Relaxed structures: InBAsBi

Films of InBAsBi with (11-20) faces were cut to different thicknesses. Each has the bulk's composition, and bare surfaces. Indices refer to the conventional cell of the ordered crystal (R3m). The in-plane lattice was held at the bulk's, and all atoms relaxed.

InBAsBi (R3m), relaxed in PBE (VASP):
{"group": "R3m", "cell": {"a": 4.13, "c": 20.675}, "sites": [["As", "3a", 0, 0, 0.3914], ["B", "3a", 0, 0, 0.4914], ["Bi", "3a", 0, 0, 0.8623], ["In", "3a", 0, 0, 0.0049]]}

The (11-20) surface of InBAsBi (R3m), 4.1 Å film, relaxed in PBE (VASP):
8
Lattice="7.2923 -0.0004 0 -2.3386 6.7602 0 0 0 15.0644" pbc="T T F"
As 5.549 0.777 6.157
Bi 1.414 4.515 6.414
B 3.972 0.024 7.135
In 6.196 3.133 7.253
In 5.027 6.513 7.812
B 2.802 3.404 7.93
Bi 2.583 1.135 8.65
As 4.38 4.157 8.908

The (11-20) surface of InBAsBi (R3m), 6.2 Å film, relaxed in PBE (VASP):
12
Lattice="7.2923 -0.0004 0 -2.3386 6.7602 0 0 0 17.1288" pbc="T T F"
As 5.662 0.629 6.163
Bi 1.654 4.408 6.414
In -1.079 3.227 6.716
B 1.647 6.741 7.031
In 6.877 0.049 8.564
Bi 2.518 1.07 8.564
B 2.484 3.593 8.564
As 4.482 4.149 8.564
B 1.647 6.741 10.097
In -1.079 3.227 10.413
Bi 1.654 4.408 10.715
As 5.662 0.629 10.966

The (11-20) surface of InBAsBi (R3m), 8.3 Å film, relaxed in PBE (VASP):
16
Lattice="7.2923 -0.0004 0 -2.3386 6.7602 0 0 0 19.1932" pbc="T T F"
As 5.64 0.648 6.053
Bi 1.642 4.393 6.505
In -1.055 3.151 6.866
B 1.69 6.744 7.03
In 7.039 0.026 8.324
Bi 2.59 1.025 8.596
B 2.562 3.511 8.601
As 4.523 4.16 8.651
As 5.692 0.78 10.543
B 3.731 0.131 10.592
Bi 1.421 4.406 10.597
In 5.87 3.406 10.87
B 2.859 3.364 12.164
In -2.225 6.531 12.327
Bi 2.811 1.013 12.688
As 4.47 4.028 13.14
